Relaxed structures: Hf3ZrSe8

A uniaxial stress strained a sheet of Hf3ZrSe8 along a shortest lattice vector. Positive strain is tensile. The atoms and the rest of the lattice relaxed, so that the only stress is the imposed one.

A sheet of Hf3ZrSe8, relaxed in PBE (GPAW):
12
Lattice="7.559 0 0 -3.7795 6.5463 0 0 0 16.1816" pbc="T T F"
Se 0 2.195 6.514
Se 3.779 2.182 6.516
Se -1.879 5.449 6.514
Se 1.879 5.449 6.514
Zr 0 0 8.091
Hf 3.779 0 8.091
Hf -1.89 3.273 8.091
Hf 1.89 3.273 8.091
Se 1.901 1.097 9.668
Se 5.658 1.097 9.668
Se 0 4.364 9.665
Se 3.779 4.352 9.668

A sheet of Hf3ZrSe8, +1.5% uniaxial strain along a shortest lattice vector, relaxed in PBE (GPAW):
12
Lattice="7.6723 0 0 -3.8361 6.5268 0 0 0 16.1816" pbc="T T F"
Se 0 2.197 6.524
Se 3.836 2.185 6.526
Se -1.907 5.442 6.524
Se 1.907 5.442 6.524
Zr 0 0 8.091
Hf 3.836 0 8.091
Hf -1.918 3.263 8.091
Hf 1.918 3.263 8.091
Se 1.93 1.085 9.658
Se 5.743 1.085 9.658
Se 0 4.342 9.655
Se 3.836 4.33 9.658

A sheet of Hf3ZrSe8, +3% uniaxial strain along a shortest lattice vector, relaxed in PBE (GPAW):
12
Lattice="7.7857 0 0 -3.8928 6.5067 0 0 0 16.1816" pbc="T T F"
Se 0 2.199 6.534
Se 3.893 2.187 6.536
Se -1.934 5.434 6.533
Se 1.934 5.434 6.533
Zr 0 0 8.091
Hf 3.893 0 8.091
Hf -1.946 3.253 8.091
Hf 1.946 3.253 8.091
Se 1.959 1.073 9.648
Se 5.827 1.073 9.648
Se 0 4.32 9.646
Se 3.893 4.308 9.648

A sheet of Hf3ZrSe8, +6% uniaxial strain along a shortest lattice vector, relaxed in PBE (GPAW):
12
Lattice="8.0124 0 0 -4.0062 6.4654 0 0 0 16.1816" pbc="T T F"
Se 0 2.201 6.554
Se 4.006 2.19 6.556
Se -1.99 5.416 6.553
Se 1.99 5.416 6.553
Zr 0 0 8.091
Hf 4.006 0 8.091
Hf -2.003 3.233 8.091
Hf 2.003 3.233 8.091
Se 2.017 1.049 9.628
Se 5.996 1.049 9.628
Se 0 4.276 9.626
Se 4.006 4.264 9.628

A sheet of Hf3ZrSe8, +6% uniaxial strain along a shortest lattice vector, other dimensions held, relaxed in PBE (GPAW):
12
Lattice="8.0124 0 0 -4.0062 6.5462 0 0 0 16.1816" pbc="T T F"
Se 0 2.222 6.565
Se 4.006 2.209 6.566
Se -1.99 5.476 6.564
Se 1.99 5.476 6.564
Zr 0 0 8.091
Hf 4.006 0 8.091
Hf -2.003 3.273 8.091
Hf 2.003 3.273 8.091
Se 2.017 1.07 9.617
Se 5.996 1.07 9.617
Se 0 4.337 9.615
Se 4.006 4.325 9.616
